Hexagonal MnRuP from first principles

MnRuP was modelled from MnRhP (P-62m) by replacing Rh by Ru.

The DFT code relaxed the cell in r2SCAN, with the DFT code's soft PAW datasets, plane waves to 500 eV, Gaussian smearing of 0.1 eV. A copy was also relaxed with the hybrid HSE06.

Computing times, on virtual CPUs of a shared Intel Xeon server
Method | k-points | One run
r2SCAN | 7×7×10 | 2.3 min on 2 CPUs
r2SCAN (second run) | 7×7×10 | 3.1 min on 1 CPU
HSE12s | 7×7×10 | 2.7 min on 16 CPUs
HSE06 | 7×7×10 | 2.6 min on 16 CPUs
PBEsol+DMFT (w2dynamics) | 14×8×8 | not given
One run is the wall time to compute the 9-atom cell from scratch, at fixed geometry with those k-points, plus any analysis of its bands, orbitals and charges, which differs between methods. DMFT's k-points and times are for primitive cells, which can have fewer atoms, and one run covers its bands and all the iterations of its loop.

A machine-learned potential finds that this structure, once disturbed, distorts and gains at least 6 meV per atom. r2SCAN tends to overstate a metal's moments. The formation energy's elemental references include antiferromagnetic fcc Mn and orthorhombic P. HSE06 tends to make a metal's bands too wide and its moments too large, so a GGA is often nearer to measurement. Bulk MnRuP was computed with parallel spins. At its relaxed geometry under PBEsol, the lower of two antiparallel starts ends about 30 meV per magnetic atom lower, so the moment, gap and stability given are not the ground state's.

The crystal is hexagonal (P-62m). Its primitive cell in extended XYZ format, in Å:
9
Lattice="6.2953 0 0 -3.1477 5.4519 0 0 0 3.502" pbc="T T T"
P 0 0 0
P 0 3.635 1.751
P 3.148 1.817 1.751
Mn 2.537 0 0
Mn 1.879 3.255 0
Mn -1.268 2.197 0
Ru 4.669 0 1.751
Ru 0.813 1.409 1.751
Ru -2.334 4.043 1.751

At 0 K, PBEsol in a DFT program finds no imaginary vibration at the zone centre, though the machine-learned potential SevenNet-l3i5 finds it unstable, with imaginary vibration in a supercell of 72 atoms (down to 29i cm⁻¹).

Formation energy (eV/atom): r2SCAN gives −0.672, HSE06 gives −0.746
Spin moment per atom (μB): r2SCAN gives 1.35, HSE06 gives 1.38
Volume per atom (Å³): r2SCAN gives 13.35, HSE06 gives 13.44
Bulk modulus (GPa): r2SCAN gives 196

It has no band gap in r2SCAN, and the states at the Fermi level are mainly Ru d and Mn d. It has none in HSE12s or HSE06 either. Dynamical mean-field theory (PBEsol+DMFT in w2dynamics; U = 6 eV and J = 0.76 eV on Mn d; U = 4.7 eV and J = 0.62 eV on Ru d; a static U of 2 eV on P p) describes the paramagnet at 600 K. Such results depend on U and J, and some true Mott insulators stay metals. The paramagnet is a bad metal, in which d electrons of Mn scatter too strongly to form quasiparticles, so it has no mass enhancement. It has unscreened d moments of up to 3.4 μB.

The measured lattice constant a is 6.257 Å at 300 K (quoted by Sereika et al., 2018; one of 2 reports), while r2SCAN gives 6.295 Å. The measured lattice constant c is 3.523 Å at 300 K (quoted by Sereika et al., 2018; one of 2 reports), while r2SCAN gives 3.502 Å. The measured volume per atom is 13.27 Å³ at 300 K (quoted by Sereika et al., 2018; one of 2 reports), while r2SCAN gives 13.35 Å³. The measured bulk modulus is 158 GPa at 300 K (Sereika et al., 2018; one of 2 reports), while r2SCAN gives 196 GPa.